Relaxed structures: In5Ga2As2Sb5

In In5Ga2As2Sb5, one In atom in 15 (site 3 of 5) was replaced by Mg or Ge. All runs used one cell of 42 atoms, in which the atoms and the lattice relaxed.

In5Ga2As2Sb5 (Cm), relaxed in r2SCAN:
{"group": "Cm", "cell": {"a": 7.727, "b": 4.461, "c": 25.697, "beta": 95.76}, "sites": [["As", "2a", 0.0347, 0, 0.1042], ["As", "2a", 0.3933, 0.5, 0.6799], ["Ga", "2a", 0.1439, 0, 0.4318], ["Ga", "2a", 0.2854, 0, 0.8561], ["In", "2a", 0.0003, 0, 0.0008], ["In", "2a", 0.0706, 0.5, 0.7119], ["In", "2a", 0.212, 0.5, 0.136], ["In", "2a", 0.3589, 0.5, 0.5766], ["In", "2a", 0.4294, 0, 0.2882], ["Sb", "2a", 0.1078, 0.5, 0.8233], ["Sb", "2a", 0.1785, 0, 0.5355], ["Sb", "2a", 0.249, 0.5, 0.247], ["Sb", "2a", 0.3199, 0, 0.9598], ["Sb", "2a", 0.4663, 0, 0.399]]}

In5Ga2As2Sb5 (Cm), relaxed in PBEsol:
{"group": "Cm", "cell": {"a": 7.69, "b": 4.44, "c": 25.575, "beta": 95.77}, "sites": [["As", "2a", 0.0348, 0, 0.1043], ["As", "2a", 0.3933, 0.5, 0.6801], ["Ga", "2a", 0.1439, 0, 0.4316], ["Ga", "2a", 0.2853, 0, 0.8559], ["In", "2a", 0.0003, 0, 0.0009], ["In", "2a", 0.0706, 0.5, 0.7119], ["In", "2a", 0.212, 0.5, 0.1361], ["In", "2a", 0.3589, 0.5, 0.5767], ["In", "2a", 0.4294, 0, 0.2883], ["Sb", "2a", 0.1078, 0.5, 0.8233], ["Sb", "2a", 0.1785, 0, 0.5354], ["Sb", "2a", 0.2489, 0.5, 0.2469], ["Sb", "2a", 0.3199, 0, 0.9597], ["Sb", "2a", 0.4663, 0, 0.3989]]}

In5Ga2As2Sb5 (Cm), relaxed in HSE06:
{"group": "Cm", "cell": {"a": 7.724, "b": 4.46, "c": 25.683, "beta": 95.76}, "sites": [["As", "2a", 0.0347, 0, 0.1043], ["As", "2a", 0.3933, 0.5, 0.6799], ["Ga", "2a", 0.1439, 0, 0.4317], ["Ga", "2a", 0.2854, 0, 0.8561], ["In", "2a", 0.0003, 0, 0.0008], ["In", "2a", 0.0706, 0.5, 0.7119], ["In", "2a", 0.2121, 0.5, 0.1362], ["In", "2a", 0.3589, 0.5, 0.5765], ["In", "2a", 0.4293, 0, 0.2881], ["Sb", "2a", 0.1077, 0.5, 0.8232], ["Sb", "2a", 0.1785, 0, 0.5356], ["Sb", "2a", 0.249, 0.5, 0.247], ["Sb", "2a", 0.32, 0, 0.96], ["Sb", "2a", 0.4663, 0, 0.3988]]}

Mg substituting for In (site 3 of 5) in In5Ga2As2Sb5 (Cm), 1 in 15, relaxed in r2SCAN:
42
Lattice="-6.6643 3.8491 0.0001 -6.6643 -3.8491 -0.0001 0 -2.5654 25.6654" pbc="T T T"
Sb -8.886 -2.565 1.045
Sb -4.443 -2.566 1.042
Sb -6.664 1.283 1.042
Ga -8.886 -2.565 3.693
Ga -4.444 -2.566 3.691
Ga -6.664 1.283 3.692
Sb -11.107 -1.282 4.539
Sb -6.664 -1.282 4.539
Sb -2.221 -1.283 4.534
In -11.107 -1.283 7.389
In -6.664 -1.283 7.389
In -2.221 -1.283 7.381
As -6.667 -3.85 8.21
As -8.886 0.003 8.21
As -4.44 -0.001 8.21
In -6.672 -3.854 10.853
In -8.886 0.009 10.853
In -4.435 -0.005 10.853
Sb -8.886 -2.553 11.929
Sb -4.454 -2.572 11.929
Sb -6.653 1.277 11.929
Ga -8.886 -2.579 14.591
Ga -4.432 -2.56 14.591
Ga -6.676 1.289 14.591
Sb -2.221 -1.283 15.416
Sb -11.107 -1.283 15.453
Sb -6.664 -1.283 15.453
Mg -2.221 -1.283 18.19
In -11.107 -1.283 18.317
In -6.664 -1.283 18.317
Sb -6.717 -3.879 19.338
Sb -4.39 -0.03 19.338
Sb -8.886 0.062 19.338
In -6.65 -3.84 22.153
In -8.886 -0.016 22.153
In -4.457 0.009 22.154
As -8.886 -2.574 22.998
As -4.435 -2.561 22.998
As -6.672 1.289 22.998
In -8.886 -2.566 25.626
In -4.442 -2.565 25.626
In -6.666 1.284 25.627

Mg substituting for In (site 3 of 5) in In5Ga2As2Sb5 (Cm), 1 in 15, relaxed in PBEsol:
42
Lattice="-6.6312 3.8303 0.0002 -6.6312 -3.8303 -0.0002 0 -2.5524 25.5635" pbc="T T T"
Sb -8.842 -2.552 1.043
Sb -4.421 -2.553 1.04
Sb -6.631 1.277 1.04
Ga -8.842 -2.552 3.682
Ga -4.422 -2.554 3.681
Ga -6.63 1.277 3.681
Sb -11.052 -1.276 4.525
Sb -6.631 -1.276 4.525
Sb -2.21 -1.276 4.517
In -2.21 -1.277 7.349
In -11.052 -1.276 7.36
In -6.631 -1.276 7.36
As -6.635 -3.832 8.175
As -8.842 0.004 8.176
As -4.417 -0.001 8.176
In -6.642 -3.837 10.807
In -8.842 0.011 10.807
In -4.41 -0.007 10.808
Sb -4.434 -2.561 11.883
Sb -8.842 -2.538 11.883
Sb -6.618 1.269 11.883
Ga -8.842 -2.559 14.535
Ga -4.416 -2.551 14.535
Ga -6.636 1.279 14.535
Sb -2.21 -1.277 15.334
Sb -11.052 -1.277 15.401
Sb -6.631 -1.277 15.401
Mg -2.21 -1.276 18.092
In -11.052 -1.277 18.251
In -6.631 -1.277 18.251
Sb -6.691 -3.864 19.264
Sb -4.361 -0.034 19.264
Sb -8.842 0.071 19.263
In -6.616 -3.82 22.066
In -8.842 -0.016 22.065
In -4.436 0.01 22.066
As -8.842 -2.561 22.904
As -4.412 -2.547 22.904
As -6.64 1.284 22.904
In -8.842 -2.552 25.523
In -4.42 -2.552 25.523
In -6.632 1.278 25.523

Mg substituting for In (site 3 of 5) in In5Ga2As2Sb5 (Cm), 1 in 15, relaxed in HSE06:
42
Lattice="-6.6597 3.8464 0 -6.6597 -3.8464 0 0 -2.5639 25.6619" pbc="T T T"
Sb -8.88 -2.563 1.042
Sb -4.44 -2.564 1.039
Sb -6.659 1.282 1.039
Ga -8.88 -2.563 3.691
Ga -4.441 -2.565 3.69
Ga -6.659 1.282 3.69
Sb -11.1 -1.282 4.541
Sb -6.659 -1.282 4.541
Sb -2.22 -1.282 4.536
In -11.1 -1.282 7.385
In -6.66 -1.282 7.385
In -2.22 -1.282 7.378
As -6.662 -3.847 8.21
As -8.88 0.003 8.21
As -4.437 -0.001 8.21
In -6.667 -3.851 10.853
In -8.88 0.009 10.853
In -4.432 -0.005 10.853
Sb -8.88 -2.552 11.924
Sb -4.45 -2.57 11.924
Sb -6.649 1.276 11.924
Ga -8.88 -2.577 14.588
Ga -4.429 -2.558 14.588
Ga -6.671 1.288 14.588
Sb -2.22 -1.282 15.413
Sb -11.1 -1.282 15.455
Sb -6.66 -1.282 15.455
Mg -2.22 -1.283 18.185
In -11.099 -1.283 18.312
In -6.66 -1.283 18.312
Sb -6.711 -3.876 19.339
Sb -4.389 -0.029 19.339
Sb -8.88 0.06 19.339
In -8.88 -0.016 22.15
In -6.646 -3.838 22.15
In -4.453 0.008 22.15
As -8.88 -2.572 22.996
As -4.432 -2.559 22.996
As -6.667 1.287 22.996
In -8.88 -2.565 25.625
In -4.439 -2.564 25.625
In -6.661 1.283 25.625

Ge substituting for In (site 3 of 5) in In5Ga2As2Sb5 (Cm), 1 in 15, relaxed in r2SCAN:
42
Lattice="-6.6852 3.8617 -0.0012 -6.6852 -3.8617 0.0012 0 -2.5823 25.5157" pbc="T T T"
Sb -8.914 -2.575 1.015
Sb -4.457 -2.575 1.027
Sb -6.685 1.287 1.026
Ga -8.914 -2.577 3.677
Ga -4.456 -2.577 3.686
Ga -6.686 1.285 3.685
Sb -11.142 -1.289 4.505
Sb -6.685 -1.289 4.505
Sb -2.228 -1.289 4.509
In -11.141 -1.289 7.354
In -6.686 -1.289 7.354
In -2.228 -1.288 7.361
As -6.681 -3.861 8.172
As -8.914 -0.003 8.172
As -4.461 0.001 8.17
In -6.677 -3.859 10.81
In -8.914 -0.01 10.81
In -4.465 0.003 10.809
Sb -8.914 -2.588 11.868
Sb -4.446 -2.569 11.869
Sb -6.696 1.293 11.867
Ga -8.914 -2.58 14.515
Ga -4.455 -2.578 14.516
Ga -6.687 1.284 14.514
Sb -11.142 -1.291 15.317
Sb -6.685 -1.291 15.317
Sb -2.228 -1.291 15.408
In -11.142 -1.293 18.129
In -6.685 -1.293 18.129
Ge -2.228 -1.294 18.16
Sb -6.768 -3.915 19.184
Sb -4.374 -0.053 19.182
Sb -8.914 0.09 19.183
In -6.714 -3.888 22.058
In -8.914 0.022 22.058
In -4.428 -0.026 22.056
As -8.914 -2.566 22.838
As -4.474 -2.593 22.836
As -6.668 1.268 22.835
In -8.914 -2.579 25.494
In -4.461 -2.586 25.494
In -6.681 1.276 25.492

Ge substituting for In (site 3 of 5) in In5Ga2As2Sb5 (Cm), 1 in 15, relaxed in PBEsol:
42
Lattice="-6.6538 3.8448 -0.0018 -6.6538 -3.8448 0.0018 0 -2.5751 25.3941" pbc="T T T"
Sb -8.872 -2.563 1.009
Sb -4.436 -2.563 1.026
Sb -6.654 1.282 1.024
Ga -8.872 -2.568 3.664
Ga -4.435 -2.566 3.675
Ga -6.655 1.279 3.674
Sb -11.089 -1.284 4.483
Sb -6.654 -1.284 4.483
Sb -2.218 -1.284 4.49
In -11.088 -1.285 7.317
In -6.656 -1.285 7.317
In -2.218 -1.283 7.327
As -6.649 -3.845 8.129
As -8.872 -0.005 8.129
As -4.441 0 8.128
In -6.644 -3.842 10.758
In -8.872 -0.014 10.757
In -4.446 0.002 10.756
Sb -8.872 -2.581 11.814
Sb -4.423 -2.558 11.815
Sb -6.667 1.287 11.813
Ga -8.872 -2.573 14.451
Ga -4.434 -2.569 14.452
Ga -6.656 1.275 14.45
Sb -11.09 -1.288 15.242
Sb -6.654 -1.288 15.242
Sb -2.218 -1.288 15.341
In -11.09 -1.29 18.039
In -6.654 -1.29 18.039
Ge -2.218 -1.291 18.073
Sb -6.735 -3.898 19.093
Sb -4.355 -0.054 19.091
Sb -8.872 0.085 19.092
In -6.685 -3.878 21.95
In -4.404 -0.033 21.948
In -8.872 0.021 21.95
As -8.872 -2.555 22.725
As -4.457 -2.588 22.724
As -6.633 1.257 22.722
In -8.872 -2.57 25.371
In -4.441 -2.579 25.37
In -6.648 1.266 25.368

Ge substituting for In (site 3 of 5) in In5Ga2As2Sb5 (Cm), 1 in 15, relaxed in HSE06:
42
Lattice="-6.6833 3.8605 -0.001 -6.6833 -3.8605 0.001 0 -2.5802 25.5113" pbc="T T T"
Sb -8.911 -2.574 1.009
Sb -4.456 -2.574 1.02
Sb -6.683 1.287 1.019
Ga -8.911 -2.576 3.674
Ga -4.455 -2.575 3.681
Ga -6.684 1.285 3.68
Sb -11.139 -1.288 4.508
Sb -6.683 -1.288 4.508
Sb -2.228 -1.289 4.512
In -11.138 -1.288 7.354
In -6.684 -1.288 7.354
In -2.228 -1.287 7.36
As -6.68 -3.86 8.172
As -8.911 -0.003 8.173
As -4.459 0.001 8.171
In -6.676 -3.858 10.811
In -8.911 -0.01 10.811
In -4.463 0.003 10.81
Sb -8.911 -2.587 11.864
Sb -4.445 -2.568 11.864
Sb -6.694 1.292 11.863
Ga -8.911 -2.578 14.515
Ga -4.455 -2.577 14.515
Ga -6.684 1.284 14.514
Sb -11.139 -1.29 15.322
Sb -6.683 -1.29 15.322
Sb -2.228 -1.29 15.412
In -11.139 -1.292 18.13
In -6.683 -1.292 18.13
Ge -2.228 -1.292 18.159
Sb -6.766 -3.912 19.178
Sb -4.373 -0.052 19.177
Sb -8.911 0.09 19.178
In -4.427 -0.025 22.049
In -6.712 -3.885 22.05
In -8.911 0.023 22.05
As -8.911 -2.564 22.831
As -4.472 -2.591 22.829
As -6.667 1.27 22.828
In -8.911 -2.577 25.487
In -4.459 -2.583 25.487
In -6.68 1.278 25.486
